ScCd2Zn (Fm-3m)

This crystal was modelled from ScAu2Zn (Fm-3m) by replacing Au by Cd.

How was it computed?
PBEsol: plane-wave DFT (VASP), gave the structure
PET-MAD-S 1.6: machine-learned potential, relaxed for itself
r2SCAN: meta-GGA DFT (GPAW), relaxed for itself
mBEEF: meta-GGA DFT (VASP), relaxed for itself

Computing times, on virtual CPUs of a shared AMD EPYC server
Method | k-points | One run
PBEsol (VASP) | 9×9×9 | not given
r2SCAN (GPAW) | 9×9×9 | 9.7 min on 2 CPUs
mBEEF (VASP) | 9×9×9 | not given
PET-MAD-S 1.6 | n/a | under 1 s on 1 CPU
One run is the wall time to compute the 4-atom cell from scratch, at fixed geometry with those k-points, plus any analysis of its bands, orbitals and charges, which differs between methods.

The Fermi velocity is from interpolated bands, which at times puts it 10 to 20% too low. mBEEF is a meta-GGA that was fitted to molecules, solids and adsorption together. The density of states is a broadened average over interpolated bands, and can be 20% or more from the value at the Fermi level itself.

Where are the atoms?
Cubic, Fm-3m (No. 225), with a = 6.689 Å
Sc 4a (0, 0, 0)
Zn 4b (0, 0, 1/2)
Cd 8c (1/4, 1/4, 1/4)

What does the calculation predict?
Formation energy (eV/atom): PBEsol gives −0.193, PET-MAD-S 1.6 gives −0.201, r2SCAN gives −0.188, mBEEF gives −0.211
Volume per atom (Å³): PBEsol gives 18.70, PET-MAD-S 1.6 gives 18.96, r2SCAN gives 19.09, mBEEF gives 19.45
Bulk modulus (GPa): PBEsol gives 78, PET-MAD-S 1.6 gives 76, r2SCAN gives 77
Density of states at E_F (states/eV per atom): PBEsol gives 0.35, r2SCAN gives 0.33, mBEEF gives 0.34
Shear modulus (GPa): PBEsol gives 27, PET-MAD-S 1.6 gives 21, r2SCAN gives 26
Debye temperature from elasticity (K): PBEsol gives 238, PET-MAD-S 1.6 gives 213, r2SCAN gives 236
Highest phonon at Γ (cm⁻¹): PBEsol gives 213, PET-MAD-S 1.6 gives 219
Mean Fermi velocity (10⁵ m/s): PBEsol gives 7.1, r2SCAN gives 7.6, mBEEF gives 7.7

It has no band gap in PBEsol, and the states at the Fermi level are mainly Sc d.

What is known of its stability?
At 0 K, PBEsol finds no imaginary vibration at the zone centre.